Relaxed structures: GaAl3N4

In GaAl3N4, one N atom in 20 was replaced by C, O or As. All runs used one cell of 40 atoms, in which the atoms and the lattice relaxed.

GaAl3N4 (I-42m), relaxed in r2SCAN+D4:
{"group": "I-42m", "cell": {"a": 4.389, "c": 8.775}, "sites": [["Al", "2a", 0, 0, 0], ["Al", "4d", 0, 0.5, 0.25], ["Ga", "2b", 0, 0, 0.5], ["N", "8i", 0.2436, 0.2436, 0.8722]]}

GaAl3N4 (I-42m), relaxed in HSE06:
{"group": "I-42m", "cell": {"a": 4.398, "c": 8.793}, "sites": [["Al", "2a", 0, 0, 0], ["Al", "4d", 0, 0.5, 0.25], ["Ga", "2b", 0, 0, 0.5], ["N", "8i", 0.2437, 0.2437, 0.8723]]}

C substituting for N in GaAl3N4 (I-42m), 1 in 20, spin-polarized, relaxed in r2SCAN:
40
Lattice="-2.2253 6.6133 4.4323 -6.6321 -2.1732 4.4074 2.2312 -6.5912 4.4022" pbc="T T T"
Al -0.003 0 0.011
Al -0.004 -2.204 2.206
Al -2.209 0.013 2.218
N -1.129 -1.126 3.281
N -3.293 1.142 3.293
N -1.129 3.277 3.304
Al -2.2 -2.207 4.401
Ga -4.426 0.016 4.419
Al -2.217 2.209 4.425
Ga 0.028 -4.402 4.458
N -5.553 -3.244 5.544
N -3.276 -1.132 5.512
N -5.591 1.149 5.515
N -1.103 1.14 5.516
N -3.306 3.288 5.548
N 1.18 -5.523 5.571
N -1.117 -3.241 5.56
Al -2.197 -4.367 6.626
Al -4.408 -2.169 6.612
Al 0.025 -2.191 6.628
Al -6.628 0.033 6.631
Al -2.158 -0.022 6.577
Al -4.504 2.235 6.597
N -3.336 -7.693 7.685
N -5.495 -5.435 7.689
N -3.337 -3.293 7.697
N -1.041 -1.069 7.706
N -5.476 -1.031 7.697
C -3.277 1.134 7.668
N -5.536 3.375 7.699
Al -4.425 -4.363 8.809
Ga -6.62 -2.173 8.809
Ga -2.209 -2.16 8.819
Ga -6.65 2.246 8.843
Al -4.472 0.043 8.874
N -5.488 -3.286 9.945
N -3.341 -1.022 9.955
N -5.52 1.126 9.986
Al -4.435 -2.149 11.036
Al -6.652 0.04 11.051

C substituting for N in GaAl3N4 (I-42m), 1 in 20, spin-polarized, relaxed in PBEsol:
40
Lattice="-2.2267 6.6223 4.4382 -6.6378 -2.1763 4.4127 2.2336 -6.6002 4.4086" pbc="T T T"
Al -0.004 0.001 0.011
Al -0.003 -2.206 2.207
Al -2.21 0.014 2.221
N -1.127 -1.126 3.286
N -3.297 1.142 3.297
N -1.127 3.284 3.309
Al -2.201 -2.21 4.407
Ga -4.429 0.016 4.425
Al -2.218 2.211 4.43
Ga 0.023 -4.409 4.459
N -5.556 -3.25 5.548
N -3.281 -1.132 5.517
N -5.591 1.149 5.521
N -1.103 1.139 5.523
N 1.179 -5.526 5.576
N -1.116 -3.247 5.567
N -3.308 3.297 5.55
Al -2.199 -4.375 6.634
Al -4.412 -2.172 6.62
Al 0.026 -2.194 6.637
Al -6.632 0.035 6.64
Al -2.169 -0.02 6.592
Al -4.499 2.237 6.608
N -3.337 -7.702 7.697
N -5.499 -5.442 7.699
N -3.337 -3.296 7.708
N -1.043 -1.071 7.718
N -5.484 -1.037 7.708
C -3.286 1.135 7.686
N -5.54 3.378 7.711
Al -4.426 -4.369 8.822
Ga -6.627 -2.178 8.822
Ga -2.211 -2.162 8.831
Al -4.467 0.043 8.88
Ga -6.653 2.248 8.855
N -5.493 -3.289 9.958
N -3.339 -1.028 9.97
N -5.525 1.127 9.998
Al -4.439 -2.153 11.052
Al -6.658 0.039 11.066

C substituting for N in GaAl3N4 (I-42m), 1 in 20, spin-polarized, relaxed in r2SCAN+D4:
40
Lattice="-2.2192 6.5953 4.4199 -6.613 -2.1667 4.3945 2.2255 -6.5731 4.3897" pbc="T T T"
Al -0.003 0 0.011
Al -0.004 -2.198 2.199
Al -2.202 0.014 2.212
N -1.125 -1.123 3.272
N -3.284 1.139 3.283
N -1.125 3.269 3.295
Ga 0.029 -4.389 4.447
Al -2.194 -2.201 4.388
Ga -4.413 0.016 4.407
Al -2.211 2.203 4.412
N -5.537 -3.234 5.528
N -1.113 -3.232 5.544
N -3.267 -1.129 5.496
N -5.575 1.146 5.499
N -1.1 1.137 5.5
N -3.297 3.28 5.532
N 1.177 -5.507 5.555
Al -2.191 -4.355 6.607
Al -4.395 -2.163 6.593
Al 0.025 -2.184 6.609
Al -6.609 0.034 6.612
Al -2.152 -0.023 6.558
Al -4.492 2.23 6.578
C -3.267 1.132 7.645
N -3.326 -7.671 7.663
N -5.479 -5.419 7.667
N -3.327 -3.283 7.675
N -1.037 -1.066 7.684
N -5.46 -1.027 7.675
N -5.52 3.366 7.677
Al -4.412 -4.35 8.784
Ga -6.601 -2.167 8.783
Ga -2.202 -2.154 8.795
Al -4.458 0.042 8.85
Ga -6.631 2.241 8.818
N -5.471 -3.276 9.916
N -3.33 -1.019 9.926
N -5.503 1.124 9.957
Al -4.422 -2.142 11.005
Al -6.633 0.041 11.02

C substituting for N in GaAl3N4 (I-42m), 1 in 20, spin-polarized, relaxed in HSE06:
40
Lattice="-2.2241 6.6104 4.4281 -6.6273 -2.1713 4.4022 2.2302 -6.5875 4.3968" pbc="T T T"
Al -0.003 0 0.011
Al -0.004 -2.203 2.203
Al -2.208 0.014 2.216
N -1.128 -1.125 3.277
N -3.291 1.142 3.29
N -1.128 3.275 3.302
Al -2.199 -2.205 4.395
Ga -4.422 0.017 4.415
Al -2.216 2.208 4.422
Ga 0.033 -4.393 4.456
N -5.549 -3.242 5.537
N -3.274 -1.131 5.505
N -5.587 1.149 5.508
N -1.102 1.138 5.511
N -3.305 3.286 5.544
N 1.179 -5.519 5.564
N -1.115 -3.239 5.553
Al -2.195 -4.364 6.618
Al -4.404 -2.168 6.604
Al 0.026 -2.189 6.621
Al -6.623 0.034 6.624
Al -2.153 -0.028 6.569
Al -4.506 2.238 6.59
N -3.333 -7.687 7.677
N -5.491 -5.43 7.68
N -3.333 -3.289 7.689
N -1.038 -1.069 7.698
N -5.472 -1.03 7.689
C -3.27 1.137 7.655
N -5.535 3.374 7.692
Al -4.421 -4.359 8.798
Ga -6.616 -2.171 8.798
Ga -2.205 -2.158 8.81
Ga -6.647 2.247 8.834
Al -4.473 0.038 8.867
N -5.483 -3.282 9.933
N -3.338 -1.019 9.941
N -5.515 1.127 9.973
Al -4.432 -2.145 11.023
Al -6.648 0.042 11.039

O substituting for N in GaAl3N4 (I-42m), 1 in 20, relaxed in r2SCAN:
40
Lattice="-2.1926 6.6038 4.4136 -6.5983 -2.2013 4.4033 2.1992 -6.5969 4.4065" pbc="T T T"
Al -0.004 -2.194 2.202
Al -2.201 0.001 2.206
N -1.127 -1.122 3.281
N -3.269 1.129 3.28
N -1.129 3.277 3.286
Al -6.592 -2.201 4.4
Al -2.2 -2.194 4.401
Ga -4.397 -0.001 4.399
Ga 0.001 0.001 4.411
Al -2.199 2.2 4.406
Ga 0.074 -4.321 4.484
N 1.13 -5.526 5.531
N -5.529 -3.273 5.53
N -1.131 -3.265 5.533
N -3.274 -1.124 5.539
N -5.518 1.124 5.54
N -1.133 1.135 5.548
N -3.263 3.264 5.549
Al -2.199 -4.403 6.612
Al -4.399 -2.206 6.608
Al 0.004 -2.185 6.622
Al -6.595 0.004 6.619
Al -2.174 -0.027 6.581
Al -4.423 2.225 6.583
N -3.322 -7.728 7.682
N -5.468 -5.473 7.68
N -3.324 -3.329 7.685
N -5.461 -1.064 7.687
N -1.08 -1.056 7.698
O -3.357 1.04 7.655
N -5.455 3.322 7.694
Al -4.391 -4.391 8.816
Ga -2.195 -2.206 8.815
Al -4.421 -0.028 8.84
Ga -6.602 2.203 8.817
N -5.466 -3.322 9.942
N -3.314 -1.062 9.932
N -5.457 1.079 9.931
Al -4.391 -2.196 11.018
Al -6.586 -0.001 11.017

O substituting for N in GaAl3N4 (I-42m), 1 in 20, relaxed in PBEsol:
40
Lattice="-2.1959 6.6107 4.4194 -6.6063 -2.2038 4.4105 2.2018 -6.6048 4.4134" pbc="T T T"
Al -0.004 -2.196 2.205
Al -2.204 0 2.21
N -1.126 -1.122 3.288
N -3.275 1.128 3.286
N -1.129 3.282 3.291
Al -2.204 -2.195 4.409
Ga -4.402 -0.001 4.406
Ga 0.001 0.001 4.418
Al -2.202 2.202 4.412
Ga 0.073 -4.327 4.489
N 1.128 -5.532 5.538
N -5.534 -3.279 5.538
N -1.132 -3.272 5.539
N -3.28 -1.123 5.547
N -5.524 1.123 5.547
N -1.133 1.135 5.554
N -3.269 3.269 5.556
Al -2.202 -4.408 6.623
Al -4.405 -2.209 6.619
Al 0.004 -2.189 6.63
Al -6.605 0.004 6.628
Al -2.176 -0.027 6.591
Al -4.429 2.228 6.593
N -3.324 -7.735 7.695
N -5.476 -5.482 7.692
N -3.327 -3.332 7.699
N -5.471 -1.068 7.699
N -1.084 -1.061 7.71
O -3.356 1.046 7.672
N -5.464 3.324 7.707
Al -4.397 -4.397 8.83
Ga -2.198 -2.21 8.829
Ga -6.611 2.206 8.829
Al -8.796 4.407 8.826
Al -4.427 -0.028 8.854
N -3.316 -1.066 9.946
N -5.466 1.082 9.944
N -5.475 -3.325 9.956
Al -4.397 -2.199 11.034
Al -6.593 -0.001 11.033

O substituting for N in GaAl3N4 (I-42m), 1 in 20, relaxed in r2SCAN+D4:
40
Lattice="-2.1868 6.584 4.4009 -6.5797 -2.1947 4.3912 2.1931 -6.5775 4.3943" pbc="T T T"
Al -0.004 -2.188 2.196
Al -2.195 0.001 2.2
N -1.123 -1.119 3.272
N -3.26 1.125 3.27
N -1.126 3.267 3.277
Al -6.574 -2.194 4.388
Al -2.194 -2.187 4.389
Ga -4.385 -0.001 4.387
Ga 0.001 0.001 4.398
Al -2.193 2.194 4.393
Ga 0.073 -4.309 4.47
N 1.126 -5.51 5.515
N -5.513 -3.263 5.515
N -1.128 -3.256 5.517
N -3.265 -1.12 5.524
N -5.503 1.121 5.524
N -1.13 1.132 5.532
N -3.254 3.254 5.534
Al -2.193 -4.39 6.594
Al -4.387 -2.2 6.59
Al 0.004 -2.18 6.603
Al -6.577 0.004 6.599
Al -2.167 -0.027 6.563
Al -4.411 2.219 6.565
O -3.346 1.039 7.635
N -3.312 -7.705 7.661
N -5.453 -5.457 7.659
N -3.315 -3.32 7.664
N -5.446 -1.061 7.665
N -1.078 -1.054 7.676
N -5.44 3.312 7.672
Al -4.379 -4.378 8.791
Ga -2.189 -2.2 8.79
Al -4.408 -0.027 8.815
Ga -6.584 2.197 8.792
N -5.451 -3.312 9.914
N -3.304 -1.059 9.904
N -5.442 1.076 9.902
Al -4.378 -2.19 10.987
Al -6.567 -0.001 10.986

O substituting for N in GaAl3N4 (I-42m), 1 in 20, relaxed in HSE06:
40
Lattice="-2.1905 6.6047 4.4057 -6.6025 -2.2046 4.3947 2.1976 -6.5972 4.3981" pbc="T T T"
Al -0.006 -2.195 2.197
Al -2.202 0 2.202
N -1.128 -1.125 3.275
N -3.27 1.128 3.275
N -1.126 3.277 3.282
Al -6.599 -2.201 4.393
Al -2.201 -2.198 4.393
Ga -4.399 -0.003 4.393
Ga 0 0.001 4.403
Al -2.198 2.201 4.397
Ga 0.072 -4.321 4.469
N 1.127 -5.524 5.523
N -5.533 -3.276 5.519
N -1.13 -3.267 5.524
N -3.274 -1.126 5.526
N -5.521 1.122 5.528
N -1.133 1.135 5.537
N -3.265 3.264 5.538
Al -2.201 -4.403 6.599
Al -4.402 -2.208 6.594
Al 0.005 -2.187 6.609
Al -6.598 0.001 6.606
Al -2.175 -0.028 6.569
Al -4.424 2.223 6.571
O -3.366 1.031 7.636
N -3.327 -7.729 7.668
N -5.468 -5.471 7.665
N -3.326 -3.329 7.672
N -5.465 -1.069 7.673
N -1.078 -1.055 7.684
N -5.457 3.321 7.68
Al -4.393 -4.391 8.799
Ga -2.195 -2.205 8.799
Al -4.423 -0.03 8.822
Ga -6.603 2.201 8.803
N -5.471 -3.324 9.923
N -3.315 -1.062 9.915
N -5.458 1.077 9.913
Al -4.394 -2.196 10.997
Al -6.59 -0.002 10.997

As substituting for N in GaAl3N4 (I-42m), 1 in 20, relaxed in r2SCAN:
40
Lattice="-2.2386 6.6868 4.4622 -6.6908 -2.2262 4.4707 2.2325 -6.6922 4.4673" pbc="T T T"
Al -0.011 -2.227 2.207
Al -2.237 -0.007 2.247
N -1.164 -1.188 3.307
N -3.319 1.144 3.323
N -1.107 3.296 3.335
Al -2.233 -2.29 4.428
Ga -0.004 -0.063 4.409
Al -6.688 -2.216 4.495
Ga -4.465 0.008 4.46
Al -2.228 2.225 4.451
Ga 0.171 -4.301 4.654
N -3.312 -1.203 5.531
N -1.089 1.125 5.531
N -5.666 1.159 5.537
N -3.332 3.378 5.52
N -5.601 -3.312 5.612
N 1.206 -5.611 5.691
N -1.137 -3.261 5.679
Al -2.041 -0.183 6.5
Al -4.642 2.423 6.498
Al -2.229 -4.453 6.716
Al -4.448 -2.228 6.682
Al 0.056 -2.247 6.737
Al -6.64 0.002 6.739
N -3.414 -7.815 7.813
N -5.538 -5.474 7.791
N -3.361 -3.336 7.782
N -5.559 -1.151 7.803
N -1.007 -1.109 7.782
As -3.364 1.099 7.804
N -5.632 3.392 7.784
Al -4.468 -4.411 8.888
Ga -2.237 -2.163 8.884
Ga -6.696 2.217 8.958
Al -4.649 -0.177 9.141
N -5.55 -3.376 10.074
N -3.398 -1.15 10.153
N -5.617 1.08 10.162
Al -4.528 -2.23 11.216
Al -6.758 0 11.212
